Relaxed structures: Li3Zn2SbO6

One point defect at a time was put into Li3Zn2SbO6: Li vacancy (site 1 of 2); Li-on-Zn antisite. The perfect cell has 36 atoms. Its lattice was held, and the atoms relaxed.

Li3Zn2SbO6 (C2/m), relaxed in PBE (VASP):
{"group": "C2/m", "cell": {"a": 5.32, "b": 9.157, "c": 5.26, "beta": 110.28}, "sites": [["Li", "2d", 0, 0.5, 0.5], ["Li", "4h", 0, 0.1686, 0.5], ["O", "4i", 0.2359, 0, 0.7712], ["O", "8j", 0.2348, 0.1571, 0.2367], ["Sb", "2a", 0, 0, 0], ["Zn", "4g", 0, 0.3334, 0]]}

A neutral Li vacancy (site 1 of 2) in Li3Zn2SbO6 (C2/m), 36-atom cell, spin-polarized, relaxed in PBE (VASP):
35
Lattice="-0.8341 -4.5787 -4.9346 -0.8341 4.5787 -4.9346 7.1463 0 -4.9309" pbc="T T T"
O 2.825 -1.433 -11.024
O 0.06 -0.071 -10.96
O 5.319 0.014 -11.011
O 2.826 1.45 -11.02
Sb 3.652 0.001 -9.867
Zn 0.971 -1.537 -9.773
O 4.479 -1.433 -8.709
O 1.985 0.014 -8.723
O 4.478 1.45 -8.713
Li 5.548 -0.003 -7.486
Li 5.408 -3.024 -7.415
Li 2.7 -1.56 -7.387
Li 0.079 -0.076 -7.401
Li 2.73 1.554 -7.384
Li 0.079 3.029 -7.401
Li 5.438 3.019 -7.412
O 1.043 -1.404 -6.078
O 6.333 -1.428 -6.135
O 1.004 1.451 -6.052
O 6.229 1.458 -6.057
O 3.483 -0.005 -6.04
Zn 1.811 -3.041 -4.972
Zn -0.813 -1.537 -5.029
Zn 4.486 -1.512 -4.932
Sb 1.819 0.012 -4.887
Zn -0.819 1.538 -4.896
Zn 4.486 1.517 -4.932
O -0.012 -3.128 -3.816
O 0.098 -0.071 -3.842
O 5.489 -0.005 -3.824
O 2.744 1.458 -3.807
O -0.051 3.175 -3.79
O 2.64 -1.428 -3.73
Li 3.424 -0.003 -2.378
Sb 0.007 0.012 -0.046

A neutral Li-on-Zn antisite in Li3Zn2SbO6 (C2/m), 36-atom cell, spin-polarized, relaxed in PBE (VASP):
36
Lattice="-0.8341 -4.5787 -4.9346 -0.8341 4.5787 -4.9346 7.1463 0 -4.9309" pbc="T T T"
O 5.505 -3.129 -11.024
O 2.87 -1.452 -11.034
O 5.322 0.012 -10.961
O 2.843 1.449 -11.033
Sb -1.636 -0.008 -9.881
Sb 3.619 -0.008 -9.855
Zn 0.992 1.511 -9.868
Zn 3.653 3.055 -9.856
Zn 3.625 -3.038 -9.849
O 4.453 -1.44 -8.683
O 1.966 0.036 -8.727
O 4.459 1.45 -8.708
Li 0.224 -0.012 -7.476
Li 0.096 -3.001 -7.419
Li 5.399 -3.047 -7.399
Li 2.692 -1.6 -7.436
Li 5.399 0.013 -7.399
Li 2.722 1.577 -7.382
Li 0.126 2.979 -7.366
Li 5.399 3.038 -7.399
O 0.852 -4.543 -6.074
O 1.032 -1.451 -6.092
O 6.345 -1.44 -6.114
O 0.998 1.412 -6.126
O 3.519 -0.003 -6.046
Zn -0.807 1.541 -4.952
Zn -0.835 -1.523 -4.946
Sb 1.826 0.034 -4.933
Li 1.826 3.053 -4.933
O -0.026 -3.13 -3.768
O 2.62 -1.451 -3.775
O 0.133 -0.003 -3.82
O 5.477 0.012 -3.837
O -0.052 3.127 -3.767
O 2.654 1.412 -3.74
Li 3.428 -0.012 -2.391
